Relaxed structures: NbWS2Se2

One point defect at a time was put into NbWS2Se2: S vacancy (site 4 of 4); S-on-Se antisite (site 1 of 4); Cu interstitial. The perfect cell has 24 atoms. Its lattice was held, and the atoms relaxed.

NbWS2Se2 (Cm), relaxed in r2SCAN+D3(BJ):
{"group": "Cm", "cell": {"a": 25.744, "b": 3.321, "c": 5.752, "beta": 102.5}, "sites": [["Nb", "2a", 0.1217, 0, 0.4456], ["Nb", "2a", 0.3782, 0, 0.0586], ["S", "2a", 0.0601, 0.5, 0.2234], ["S", "2a", 0.0635, 0, 0.7379], ["S", "2a", 0.1835, 0.5, 0.3439], ["S", "2a", 0.4394, 0.5, 0.2746], ["Se", "2a", 0.1883, 0, 0.8575], ["Se", "2a", 0.3087, 0.5, 0.1476], ["Se", "2a", 0.3131, 0, 0.6449], ["Se", "2a", 0.4434, 0, 0.7705], ["W", "2a", 0.1221, 0.5, 0.964], ["W", "2a", 0.3782, 0.5, 0.5317]]}

NbWS2Se2 (Cm), relaxed in rVV10:
{"group": "Cm", "cell": {"a": 25.977, "b": 3.368, "c": 5.832, "beta": 102.46}, "sites": [["Nb", "2a", 0.1216, 0, 0.4459], ["Nb", "2a", 0.3783, 0, 0.0581], ["S", "2a", 0.0597, 0.5, 0.2242], ["S", "2a", 0.0631, 0, 0.7379], ["S", "2a", 0.1837, 0.5, 0.3443], ["S", "2a", 0.4398, 0.5, 0.2737], ["Se", "2a", 0.189, 0, 0.8575], ["Se", "2a", 0.3081, 0.5, 0.1469], ["Se", "2a", 0.3125, 0, 0.6448], ["Se", "2a", 0.4443, 0, 0.7708], ["W", "2a", 0.122, 0.5, 0.9642], ["W", "2a", 0.3783, 0.5, 0.5317]]}

A neutral S vacancy (site 4 of 4) in NbWS2Se2 (Cm), 24-atom cell, relaxed in r2SCAN+D3(BJ):
23
Lattice="-1.1979 -3.3211 5.6257 -1.1979 3.3211 5.6257 -11.711 1.6605 -5.3424" pbc="T T T"
Nb -9.534 1.661 -0.966
S -11.22 -0.024 -0.325
S -11.221 3.346 -0.326
Se -4.813 1.66 0.014
S -8.193 0.042 0.302
W -3.427 0 1.347
W -10.075 0.011 1.775
W -10.076 3.312 1.775
S -11.713 1.661 2.417
Se -5.509 -0.004 2.772
Se -5.506 3.324 2.771
Se -8.63 1.661 3.049
Se -8.728 -1.66 3.071
S -2.297 0 3.45
Nb -3.986 -1.66 4.016
Nb -3.991 1.659 4.013
Nb -10.685 1.661 4.673
Se -6.011 1.66 5.641
S -9.391 -0.041 5.927
Se -2.806 -1.664 6.332
Se -2.808 1.663 6.33
W -4.623 -0.001 6.969
S -3.492 -0.002 9.073

A neutral S vacancy (site 4 of 4) in NbWS2Se2 (Cm), 24-atom cell, relaxed in rVV10:
23
Lattice="-1.2199 -3.3679 5.7029 -1.2199 3.3679 5.7029 -11.8164 1.684 -5.3924" pbc="T T T"
Nb -9.639 1.685 -0.978
S -11.348 -0.023 -0.322
S -11.348 3.393 -0.322
Se -4.87 1.684 0.02
S -8.28 0.042 0.315
W -3.453 0 1.374
W -10.19 -0.002 1.815
W -10.191 3.372 1.815
S -11.848 1.685 2.462
Se -5.577 -0.004 2.818
Se -5.575 3.37 2.817
Se -8.794 -1.683 3.136
Se -8.718 1.685 3.109
S -2.313 0 3.511
Nb -4.024 -1.686 4.084
Nb -4.028 1.684 4.081
Nb -10.81 1.685 4.751
Se -6.09 1.683 5.724
S -9.5 -0.04 6.018
Se -2.816 -1.688 6.432
Se -2.818 1.686 6.43
W -4.671 -0.001 7.075
S -3.528 -0.002 9.212

A neutral S-on-Se antisite (site 1 of 4) in NbWS2Se2 (Cm), 24-atom cell, relaxed in r2SCAN+D3(BJ):
24
Lattice="-1.1979 -3.3211 5.6257 -1.1979 3.3211 5.6257 -11.711 1.6605 -5.3424" pbc="T T T"
S -10.549 1.66 -3.19
Nb -9.533 1.662 -0.921
S -11.241 0 -0.33
S -11.245 3.321 -0.33
Se -4.774 1.66 0.01
S -8.207 0 0.31
W -3.388 -0.03 1.315
W -10.1 0 1.792
W -10.1 3.322 1.789
S -11.746 1.662 2.435
Se -5.467 0.001 2.755
Se -5.467 3.319 2.755
Se -8.678 -1.661 3.097
Se -8.679 1.661 3.096
S -2.272 0 3.43
Nb -3.955 -1.661 4.009
Nb -3.962 1.66 4.022
Nb -10.731 1.659 4.705
Se -6.018 1.661 5.619
S -9.403 0 5.936
Se -2.777 -1.661 6.319
S -2.935 1.661 6.288
W -4.586 0.03 6.941
S -3.47 -0.001 9.055

A neutral S-on-Se antisite (site 1 of 4) in NbWS2Se2 (Cm), 24-atom cell, relaxed in rVV10:
24
Lattice="-1.2199 -3.3679 5.7029 -1.2199 3.3679 5.7029 -11.8164 1.684 -5.3924" pbc="T T T"
S -10.656 1.683 -3.218
Nb -9.627 1.686 -0.919
S -11.361 0 -0.323
S -11.365 3.368 -0.323
Se -4.835 1.684 0.014
S -8.282 0 0.329
W -3.42 -0.035 1.338
W -10.204 0 1.831
W -10.205 3.369 1.829
S -11.876 1.685 2.485
Se -5.54 0.001 2.799
Se -5.541 3.366 2.799
Se -8.751 -1.684 3.162
Se -8.752 1.685 3.16
S -2.292 0.001 3.488
Nb -3.997 -1.684 4.072
Nb -4.007 1.684 4.092
Nb -10.847 1.683 4.784
Se -6.109 1.684 5.696
S -9.501 0 6.033
Se -2.795 -1.684 6.418
S -2.961 1.684 6.382
W -4.64 0.034 7.041
S -3.512 -0.002 9.191

A neutral Cu interstitial in NbWS2Se2 (Cm), 24-atom cell, relaxed in r2SCAN+D3(BJ):
25
Lattice="-1.1979 -3.3211 5.6257 -1.1979 3.3211 5.6257 -11.711 1.6605 -5.3424" pbc="T T T"
S -10.327 1.719 -3.214
Nb -9.273 1.779 -0.969
S -11.026 3.387 -0.366
S -10.923 0.066 -0.348
Se -4.762 1.727 0.026
S -8.006 0.066 0.28
W -3.351 0.034 1.294
W -9.873 0.066 1.819
W -9.868 3.388 1.757
S -11.525 1.734 2.412
Se -5.415 0.064 2.768
Se -5.412 3.39 2.769
Se -8.437 -1.605 3.068
Se -8.437 1.738 3.067
S -2.248 0.108 3.421
Nb -3.952 -1.593 4.061
Nb -3.948 1.726 4.069
Cu -1.276 -1.594 4.492
Nb -10.471 1.675 4.657
Se -5.986 1.728 5.637
S -9.149 0.066 5.923
Se -2.707 1.727 6.334
Se -2.731 -1.594 6.401
W -4.549 0.099 6.919
S -3.447 0.025 9.046

A neutral Cu interstitial in NbWS2Se2 (Cm), 24-atom cell, relaxed in rVV10:
25
Lattice="-1.2199 -3.3679 5.7029 -1.2199 3.3679 5.7029 -11.8164 1.684 -5.3924" pbc="T T T"
S -10.426 1.746 -3.245
Nb -9.355 1.804 -0.972
S -11.134 3.435 -0.363
S -11.018 0.067 -0.344
Se -4.833 1.751 0.032
S -8.07 0.067 0.296
W -3.394 0.029 1.318
W -9.965 3.436 1.795
W -9.966 0.066 1.858
S -11.645 1.757 2.457
Se -5.495 0.064 2.815
Se -5.492 3.439 2.816
Se -8.502 -1.628 3.128
Se -8.503 1.762 3.126
S -2.281 0.117 3.477
Nb -4.003 -1.616 4.131
Nb -4.005 1.75 4.142
Cu -1.289 -1.617 4.55
Nb -10.575 1.699 4.73
Se -6.086 1.752 5.718
S -9.239 0.067 6.017
Se -2.728 1.752 6.434
Se -2.757 -1.617 6.514
W -4.614 0.106 7.02
S -3.502 0.018 9.18
